Crystal record: MgZn7SSe7 (Cm)

The starting structure is that of ZnSe (F-43m), with 1/8 of the Zn replaced by Mg and 1/8 of the Se replaced by S in one ordered arrangement.

We optimised the atoms and lattice with plane-wave r2SCAN in our DFT code, keeping the symmetry. For comparison we relaxed it with PBEsol (our DFT code) and the machine-learned potential MACE-MPA-0+D3(BJ).

Computing times, on virtual CPUs of a shared AMD EPYC server
Method | k-points | One run
r2SCAN (our DFT code) | 4×4×3 | 2.8 min on 1 CPU
r2SCAN (VASP) | 4×4×3 | not given
PBEsol (our DFT code) | 4×4×3 | 1.8 min on 1 CPU
r2SCAN+rVV10 (our DFT code) | 4×4×3 | 56 s on 4 CPUs
rMS-RPBEl (VASP) | 4×4×3 | not given
B1WC (VASP) | 3×3×2 | not given
HSE06 (our DFT code) | 2×2×2 | 55 s on 2 CPUs
HSE06 (VASP) | 3×3×2 | not given
MACE-MPA-0+D3(BJ) | n/a | under 1 s on 1 CPU
One run is the wall time to compute the 16-atom cell from scratch, at fixed geometry with those k-points, plus any analysis of its bands, orbitals and charges, which differs between methods. Semilocal runs correct the energies, forces and stresses of HSE06 (our DFT code) for a coarse k-mesh, and a single run's time leaves them out.

The formation energy's elemental references include the S8 molecule.

data_MgZn7SSe7
_symmetry_space_group_name_H-M 'Cm'
_symmetry_Int_Tables_number 8
_cell_length_a 11.32
_cell_length_b 8.008
_cell_length_c 9.813
_cell_angle_alpha 90
_cell_angle_beta 125.17
_cell_angle_gamma 90
loop_
_atom_site_label
_atom_site_fract_x
_atom_site_fract_y
_atom_site_fract_z
Mg1 0.2475 0 0.4977
S1 0.7481 0 0.7474
Zn1 0.9886 0 0.9836
Zn2 0.5033 0 0.0074
Zn3 0.372 0.25 0.247
Zn4 0.7534 0 0.5107
Zn5 0.131 0.2576 0.753
Se1 0.9895 0 0.2342
Se2 0.2532 0 0.761
Se3 0.5033 0 0.2574
Se4 0.3812 0.2568 0.5029
Se5 0.1223 0.2495 0.9974

Mg has 4 Se at 2.54 to 2.55 Å.

At 0 K, PBEsol finds no imaginary vibration at the zone centre.

Property | r2SCAN | PBEsol | MACE-MPA-0+D3(BJ)
Formation energy (eV/atom) | −0.933 | −0.747 | −0.771
Bulk modulus (GPa) | n/a | 64 | 64
Shear modulus (GPa) | n/a | 27 | 25